Tetragonal LaCo2C2 from first principles

LaCo2C2 was derived from LaCo2B2 (I4/mmm) by replacing B by C.

How was it computed?
We optimised the atoms and lattice with plane-wave PBEsol in GPAW, keeping the symmetry. For comparison we relaxed it with the machine-learned potential SevenNet-l3i5.

Computing times, on virtual CPUs of a shared server
Method | k-points | One run
PBEsol (GPAW) | 11×11×11 | 2.4 min on 4 CPUs
r2SCAN (VASP) | 11×11×11 | not given
SevenNet-l3i5 | n/a | under 1 s on 1 CPU
One run is the wall time to compute the 5-atom cell from scratch, at fixed geometry with those k-points, plus any analysis of its bands, orbitals and charges, which differs between methods.

The density of states is a broadened average over interpolated bands, and can be 20% or more from the value at the Fermi level itself. The properties listed below are for a state with no moment on Co. The formation energy's elemental references include diamond-cubic C.

What does the calculation predict?
Method | Formation energy (eV/atom) | Volume per atom (Å³) | Bulk modulus (GPa) | Density of states at E_F (states/eV per atom)
PBEsol | −0.241 | 11.88 | n/a | 0.49
SevenNet-l3i5 | −0.222 | 12.55 | 134 | n/a

It has no band gap in PBEsol.

What is known of its stability?
At 0 K, SevenNet-l3i5 finds no imaginary vibration in a supercell of 20 atoms.

Where are the atoms?
The crystal is tetragonal, I4/mmm (No. 139), with a = 3.344 Å, c = 10.623 Å. Its sites are C 4e (0, 0, 0.3424); Co 4d (0, 1/2, 1/4); La 2a (0, 0, 0).